Relaxed structures: ReCoP

Films of ReCoP with (010) faces were cut to different thicknesses. Each has the bulk's composition, and bare surfaces. Indices refer to the conventional cell of the ordered crystal (Pnma). The in-plane lattice was held at the bulk's, and all atoms relaxed.

ReCoP (Pnma), relaxed in PBE (VASP):
{"group": "Pnma", "cell": {"a": 5.625, "b": 3.794, "c": 6.71}, "sites": [["Co", "4c", 0.1405, 0.75, 0.9279], ["P", "4c", 0.2398, 0.25, 0.1199], ["Re", "4c", 0.0275, 0.75, 0.3314]]}

The (010) surface of ReCoP (Pnma), 3.8 Å film, relaxed in PBE (VASP):
12
Lattice="6.7087 0 0 0 5.6266 0 0 0 14.8972" pbc="T T F"
P 0.688 1.375 6.337
P 2.667 4.189 6.337
Co 2.99 1.994 6.555
Co 0.365 4.808 6.555
Re 5.428 2.705 6.756
Re 4.635 5.519 6.756
Re 2.074 0.108 8.141
Re 1.281 2.921 8.141
Co 6.344 0.819 8.342
Co 3.719 3.632 8.342
P 4.042 1.438 8.561
P 6.021 4.251 8.561

The (010) surface of ReCoP (Pnma), 5.7 Å film, relaxed in PBE (VASP):
18
Lattice="6.7087 0 0 0 5.6266 0 0 0 16.7945" pbc="T T F"
P 0.718 1.396 6.414
P 2.636 4.209 6.414
Co 2.884 2.029 6.623
Re 5.426 2.611 6.617
Co 0.47 4.842 6.623
Re 4.637 5.424 6.617
Re 2.173 0.107 8.397
Co 6.313 0.846 8.397
P 4.148 1.451 8.397
Re 1.182 2.92 8.397
Co 3.75 3.66 8.397
P 5.915 4.264 8.397
Co 2.884 2.029 10.171
Re 5.426 2.611 10.178
Co 0.47 4.842 10.171
Re 4.637 5.424 10.178
P 0.718 1.396 10.38
P 2.636 4.209 10.38

The (010) surface of ReCoP (Pnma), 7.6 Å film, relaxed in PBE (VASP):
24
Lattice="6.7087 0 0 0 5.6266 0 0 0 18.6917" pbc="T T F"
P 0.716 1.374 6.408
P 2.638 4.187 6.408
Co 2.891 2.028 6.613
Co 0.464 4.841 6.613
Re 5.46 2.62 6.662
Re 4.603 5.433 6.662
Re 2.194 0.131 8.347
Re 1.16 2.944 8.347
P 4.162 1.462 8.395
P 5.901 4.275 8.395
Co 6.285 0.826 8.457
Co 3.778 3.639 8.457
Co 2.93 1.987 10.234
Co 0.424 4.801 10.234
P 0.808 1.351 10.297
Re 5.549 2.683 10.345
P 2.547 4.164 10.297
Re 4.514 5.496 10.345
Re 2.105 0.193 12.03
Re 1.249 3.007 12.03
Co 6.245 0.785 12.079
Co 3.818 3.598 12.079
P 4.071 1.44 12.283
P 5.992 4.253 12.283
